Computed properties of SrCu2O4 (I41/a)

The starting structure is a calculated one, made by putting other elements into a structure from the Materials Project or the Crystallography Open Database and relaxing it with the learned potential PET-OMat.

Method
We optimised the atoms and lattice with plane-wave r2SCAN in VASP, keeping the symmetry. We then ran the hybrid HSE06 (VASP) on the result. For comparison we relaxed it with PBEsol (VASP).

Computing times, on virtual CPUs of a shared Intel Xeon server
Method | k-points | One run
r2SCAN (VASP) | 6×6×6 | 3.4 min on 12 CPUs
PBEsol (VASP) | 6×6×6 | 4.4 min on 2 CPUs
MS-PBEl (VASP) | 6×6×6 | 6.6 min on 6 CPUs
HSE06 (VASP) | 3×3×3 | 5.8 min on 16 CPUs
One run is the wall time to compute the 14-atom cell from scratch, at fixed geometry with those k-points, plus any analysis of its bands, orbitals and charges, which differs between methods.

A review of the runs doubts the band gap from HSE06 (VASP), as the k-points may have missed a band edge, or a crossing of bands.

Structure
The crystal is tetragonal (I41/a). Its primitive cell in extended XYZ format, in Å:
14
Lattice="0 4.7488 -4.2159 0 4.7488 4.2159 4.2159 -4.7488 0" pbc="T T T"
O 1.7 4.303 -0.501
O 0.408 2.821 2.609
O 1.607 1.928 0.408
O 0.501 5.195 1.7
O 2.516 -0.446 0.501
O 3.808 2.821 1.607
O 2.609 1.928 3.808
O 3.715 0.446 -1.7
Cu 1.054 5.936 -1.054
Cu 1.054 3.562 1.054
Cu 3.162 1.187 1.054
Cu 3.162 -1.187 -1.054
Sr 2.108 2.374 -2.108
Sr 0 0 0

Sr has 8 O at 2.54 to 2.60 Å; Cu has 4 O at 1.84 Å.

Properties
Property | r2SCAN | HSE06 | PBEsol
Band gap (eV) | 0.95 | 2.25 | 0.71
Formation energy (eV/atom) | −1.483 | n/a | −1.357
Volume per atom (Å³) | 12.06 | n/a | 11.93
Harmonic-mean electron mass (m_e) | 5.913 | n/a | n/a

In r2SCAN the gap is nearly direct; the valence edge is mainly O p and Cu d; the conduction edge is mainly Cu d and O p.

Stability
At 0 K, the machine-learned potential SevenNet-0 finds no imaginary vibration at the zone centre.